Relaxed structures: CoNiCu3Al5

Films of CoNiCu3Al5 with (110) faces were cut to different thicknesses. Each has the bulk's composition, and bare surfaces. The in-plane lattice was held at the bulk's, and all atoms relaxed.

CoNiCu3Al5 (P4mm), spin-polarized, relaxed in r2SCAN+rVV10:
{"group": "P4mm", "cell": {"a": 2.901, "c": 14.585}, "sites": [["Al", "1a", 0, 0, 0.2072], ["Al", "1a", 0, 0, 0.3973], ["Al", "1a", 0, 0, 0.6054], ["Al", "1a", 0, 0, 0.7908], ["Al", "1a", 0, 0, 0.9993], ["Co", "1b", 0.5, 0.5, 0.6993], ["Cu", "1b", 0.5, 0.5, 0.103], ["Cu", "1b", 0.5, 0.5, 0.5016], ["Cu", "1b", 0.5, 0.5, 0.8958], ["Ni", "1b", 0.5, 0.5, 0.3002]]}

The (110) surface of CoNiCu3Al5 (P4mm), 4.1 Å film, spin-polarized, relaxed in r2SCAN:
20
Lattice="14.6203 0 0 0 4.1116 0 0 0 15.0516" pbc="T T F"
Cu 1.464 0 6.447
Cu 13.13 0 6.438
Co 4.371 0 6.5
Cu 7.346 0 6.504
Al 2.959 2.056 6.494
Al 5.779 2.056 6.514
Al 8.876 2.056 6.456
Al 11.65 2.056 6.459
Al 14.596 2.056 6.467
Ni 10.241 0 6.594
Al 5.779 0 8.538
Cu 7.346 2.056 8.548
Ni 10.241 2.056 8.457
Al 2.959 0 8.558
Al 8.876 0 8.596
Al 11.65 0 8.593
Al 14.596 0 8.584
Cu 1.464 2.056 8.605
Co 4.371 2.056 8.551
Cu 13.13 2.056 8.613

The (110) surface of CoNiCu3Al5 (P4mm), 4.1 Å film, spin-polarized, relaxed in PBEsol:
20
Lattice="14.6727 0 0 0 4.0937 0 0 0 15.0516" pbc="T T F"
Al 11.665 2.047 6.42
Cu 1.555 0 6.496
Cu 7.305 0 6.506
Cu 13.134 0 6.48
Al 3.051 2.047 6.458
Al 5.766 2.047 6.486
Al 8.862 2.047 6.485
Al 14.671 2.047 6.5
Co 4.402 0 6.559
Ni 10.289 0 6.609
Ni 10.289 2.047 8.443
Co 4.402 2.047 8.493
Cu 7.305 2.047 8.545
Al 3.051 0 8.594
Al 5.766 0 8.565
Al 8.862 0 8.567
Al 11.665 0 8.632
Al 14.671 0 8.551
Cu 1.555 2.047 8.555
Cu 13.134 2.047 8.572

The (110) surface of CoNiCu3Al5 (P4mm), 4.1 Å film, spin-polarized, relaxed in r2SCAN+rVV10:
20
Lattice="14.5833 0 0 0 4.1022 0 0 0 15.0516" pbc="T T F"
Al 8.849 2.051 6.442
Cu 1.461 0 6.458
Co 4.365 0 6.505
Cu 7.332 0 6.509
Cu 13.093 0 6.453
Al 2.954 2.051 6.489
Al 5.771 2.051 6.508
Al 11.616 2.051 6.451
Al 14.558 2.051 6.459
Ni 10.208 0 6.602
Ni 10.208 2.051 8.45
Al 5.771 0 8.544
Co 4.365 2.051 8.547
Cu 7.332 2.051 8.542
Al 2.954 0 8.563
Al 8.849 0 8.61
Al 11.616 0 8.601
Al 14.558 0 8.593
Cu 1.461 2.051 8.594
Cu 13.093 2.051 8.599

The (110) surface of CoNiCu3Al5 (P4mm), 6.2 Å film, spin-polarized, relaxed in r2SCAN:
30
Lattice="14.6203 0 0 0 4.1116 0 0 0 17.1032" pbc="T T F"
Al 8.834 2.056 6.431
Al 11.608 2.056 6.424
Al 14.612 2.056 6.412
Cu 1.518 0 6.505
Co 4.406 0 6.52
Cu 7.306 0 6.477
Cu 13.111 0 6.503
Al 3.01 2.056 6.461
Al 5.798 2.056 6.462
Ni 10.21 0 6.618
Al -0.001 0 8.552
Al 3.06 0 8.552
Al 5.769 0 8.552
Al 8.798 0 8.552
Al 11.613 0 8.552
Cu 1.52 2.056 8.552
Co 4.395 2.056 8.552
Cu 7.29 2.056 8.552
Ni 10.237 2.056 8.552
Cu 13.106 2.056 8.552
Ni 10.21 0 10.485
Cu 1.518 0 10.598
Co 4.406 0 10.583
Cu 7.306 0 10.626
Cu 13.111 0 10.601
Al 3.01 2.056 10.642
Al 5.798 2.056 10.642
Al 8.834 2.056 10.672
Al 11.608 2.056 10.679
Al 14.612 2.056 10.691

The (110) surface of CoNiCu3Al5 (P4mm), 6.2 Å film, spin-polarized, relaxed in PBEsol:
30
Lattice="14.6727 0 0 0 4.0937 0 0 0 17.1032" pbc="T T F"
Al 0.018 2.047 6.42
Al 3.068 2.047 6.415
Al 5.763 2.047 6.414
Al 11.654 2.047 6.417
Cu 1.57 0 6.525
Cu 7.275 0 6.506
Cu 13.164 0 6.524
Al 8.846 2.047 6.457
Co 4.419 0 6.612
Ni 10.249 0 6.641
Al 0.018 0 8.552
Al 3.072 0 8.552
Al 5.776 0 8.552
Al 8.814 0 8.552
Al 11.665 0 8.552
Cu 1.549 2.047 8.552
Co 4.409 2.047 8.552
Cu 7.277 2.047 8.552
Ni 10.291 2.047 8.552
Cu 13.16 2.047 8.552
Co 4.419 0 10.491
Ni 10.249 0 10.462
Cu 1.57 0 10.578
Cu 7.275 0 10.597
Cu 13.164 0 10.58
Al 8.846 2.047 10.647
Al 0.018 2.047 10.683
Al 3.068 2.047 10.688
Al 5.763 2.047 10.69
Al 11.654 2.047 10.686

The (110) surface of CoNiCu3Al5 (P4mm), 6.2 Å film, spin-polarized, relaxed in r2SCAN+rVV10:
30
Lattice="14.5833 0 0 0 4.1022 0 0 0 17.1032" pbc="T T F"
Al 8.809 2.051 6.43
Al 11.579 2.051 6.423
Al 14.576 2.051 6.411
Cu 1.513 0 6.512
Co 4.395 0 6.526
Cu 7.287 0 6.484
Cu 13.079 0 6.509
Al 3.002 2.051 6.46
Al 5.785 2.051 6.461
Ni 10.184 0 6.623
Al 0 0 8.552
Al 3.05 0 8.552
Al 5.756 0 8.552
Al 8.774 0 8.552
Al 11.585 0 8.552
Cu 1.517 2.051 8.552
Co 4.385 2.051 8.552
Cu 7.271 2.051 8.552
Ni 10.21 2.051 8.552
Cu 13.074 2.051 8.552
Ni 10.184 0 10.481
Cu 1.513 0 10.591
Co 4.395 0 10.578
Cu 7.287 0 10.62
Cu 13.079 0 10.594
Al 3.002 2.051 10.643
Al 5.785 2.051 10.643
Al 8.809 2.051 10.674
Al 11.579 2.051 10.681
Al 14.576 2.051 10.692

The (110) surface of CoNiCu3Al5 (P4mm), 8.2 Å film, spin-polarized, relaxed in r2SCAN:
40
Lattice="14.6203 0 0 0 4.1116 0 0 0 19.1549" pbc="T T F"
Al 3 2.056 6.449
Al 11.608 2.056 6.407
Al 14.618 2.056 6.386
Cu 1.525 0 6.462
Co 4.395 0 6.519
Cu 7.309 0 6.518
Cu 13.102 0 6.469
Al 5.8 2.056 6.474
Al 8.831 2.056 6.468
Ni 10.222 0 6.618
Al 0.009 0 8.487
Al 3.034 0 8.524
Al 5.738 0 8.534
Al 11.634 0 8.527
Al 8.827 0 8.554
Cu 1.514 2.056 8.57
Co 4.365 2.056 8.565
Cu 7.26 2.056 8.59
Ni 10.28 2.056 8.576
Cu 13.133 2.056 8.558
Cu 1.514 0 10.585
Co 4.365 0 10.59
Cu 7.26 0 10.565
Ni 10.28 0 10.579
Cu 13.133 0 10.597
Al 3.034 2.056 10.631
Al 5.738 2.056 10.62
Al 8.827 2.056 10.601
Al 11.634 2.056 10.627
Al 0.009 2.056 10.667
Ni 10.222 2.056 12.537
Co 4.395 2.056 12.635
Cu 7.309 2.056 12.636
Al 3 0 12.706
Al 5.8 0 12.681
Al 8.831 0 12.687
Al 11.608 0 12.748
Cu 1.525 2.056 12.693
Cu 13.102 2.056 12.686
Al 14.618 0 12.769

The (110) surface of CoNiCu3Al5 (P4mm), 8.2 Å film, spin-polarized, relaxed in PBEsol:
40
Lattice="14.6727 0 0 0 4.0937 0 0 0 19.1549" pbc="T T F"
Al 0.014 2.047 6.356
Al 3.062 2.047 6.404
Al 5.775 2.047 6.441
Al 11.64 2.047 6.382
Cu 1.563 0 6.493
Cu 13.143 0 6.491
Al 8.851 2.047 6.464
Co 4.407 0 6.624
Cu 7.304 0 6.552
Ni 10.265 0 6.625
Al 0.011 0 8.497
Al 3.035 0 8.547
Al 11.679 0 8.539
Cu 1.516 2.047 8.527
Cu 13.182 2.047 8.523
Al 5.756 0 8.554
Al 8.862 0 8.559
Co 4.376 2.047 8.579
Cu 7.286 2.047 8.572
Ni 10.325 2.047 8.567
Cu 1.516 0 10.628
Co 4.376 0 10.576
Cu 7.286 0 10.583
Ni 10.325 0 10.588
Cu 13.182 0 10.632
Al 3.035 2.047 10.608
Al 5.756 2.047 10.601
Al 8.862 2.047 10.596
Al 11.679 2.047 10.615
Al 0.011 2.047 10.658
Co 4.407 2.047 12.531
Ni 10.265 2.047 12.529
Cu 7.304 2.047 12.603
Al 5.775 0 12.714
Al 8.851 0 12.691
Cu 1.563 2.047 12.662
Cu 13.143 2.047 12.664
Al 0.014 0 12.798
Al 3.062 0 12.75
Al 11.64 0 12.773

The (110) surface of CoNiCu3Al5 (P4mm), 8.2 Å film, spin-polarized, relaxed in r2SCAN+rVV10:
40
Lattice="14.5833 0 0 0 4.1022 0 0 0 19.1549" pbc="T T F"
Al 2.992 2.051 6.448
Al 11.579 2.051 6.406
Al 14.581 2.051 6.384
Cu 1.519 0 6.476
Co 4.384 0 6.529
Cu 7.289 0 6.527
Cu 13.071 0 6.483
Al 5.785 2.051 6.472
Al 8.808 2.051 6.464
Ni 10.196 0 6.624
Al 0.008 0 8.496
Al 3.026 0 8.529
Al 5.726 0 8.538
Al 11.605 0 8.533
Al 8.803 0 8.556
Cu 1.51 2.051 8.567
Co 4.356 2.051 8.566
Cu 7.243 2.051 8.587
Ni 10.251 2.051 8.575
Cu 13.099 2.051 8.552
Cu 1.51 0 10.588
Co 4.356 0 10.588
Cu 7.243 0 10.568
Ni 10.251 0 10.58
Cu 13.099 0 10.602
Al 3.026 2.051 10.626
Al 5.726 2.051 10.617
Al 8.803 2.051 10.599
Al 11.605 2.051 10.622
Al 0.008 2.051 10.659
Ni 10.196 2.051 12.531
Co 4.384 2.051 12.626
Cu 7.289 2.051 12.628
Al 2.992 0 12.707
Al 5.785 0 12.683
Al 8.808 0 12.69
Al 11.579 0 12.749
Cu 1.519 2.051 12.679
Cu 13.071 2.051 12.672
Al 14.581 0 12.771
